Crystal record: Eu3Mg2Cu2P4 (P-3m1)

This crystal was modelled from Sr3Mg2Cu2As4 (P-3m1) by replacing Sr by Ba, then replacing As by P, then replacing Ba by Eu.

How was it computed?
The geometry is from PBEsol (420 eV cutoff) under symmetry constraints. Values from the machine-learned potential MACE-MPA-0 follow a separate relaxation.

Computing times, on virtual CPUs of a shared AMD EPYC server
Method | k-points | One run
PBEsol | 8×8×2 | 52 s on 1 CPU
r2SCAN | 8×8×2 | 70 s on 1 CPU
HSE12s | 8×8×2 | 56 s on 12 CPUs
HSE06 | 8×8×2 | 1.7 min on 12 CPUs
MACE-MPA-0 | n/a | under 1 s on 1 CPU
One run is the wall time to compute the 11-atom cell from scratch, at fixed geometry with those k-points, plus any analysis of its bands, orbitals and charges, which differs between methods.

The formation energy's elemental references include orthorhombic P. PBEsol: Without U the 4f levels lie too near the Fermi level. Bulk Eu3Mg2Cu2P4 was computed with parallel spins. At its relaxed geometry under PBEsol, the lower of two antiparallel starts ends within 15 meV per magnetic atom, so the true order is left open.

Where are the atoms?
The crystal is trigonal (P-3m1). Its primitive cell in fractional coordinates:
a, b, c = 4.095, 4.095, 14.902 Å; α, β, γ = 90°, 90°, 120°
Mg 0.3333 0.6667 0.4377
Mg 0.6667 0.3333 0.5623
Cu 0.3333 0.6667 0.8683
Cu 0.6667 0.3333 0.1317
P 0.3333 0.6667 0.1317
P 0.6667 0.3333 0.8683
P 0.3333 0.6667 0.6176
P 0.6667 0.3333 0.3824
Eu 0 0 0
Eu 0 0 0.2628
Eu 0 0 0.7372

What does the calculation predict?
Property | Method and value
Formation energy (eV/atom) | PBEsol gives −0.976, MACE-MPA-0 gives −0.938
Spin moment per atom (μB) | PBEsol gives 1.91
Volume per atom (Å³) | PBEsol gives 19.68, MACE-MPA-0 gives 20.60
Bulk modulus (GPa) | PBEsol gives 73, MACE-MPA-0 gives 66

It has no band gap in PBEsol, and the states at the Fermi level are mainly Eu f.

What is known of its stability?
At 0 K, PBEsol finds no imaginary vibration at the zone centre.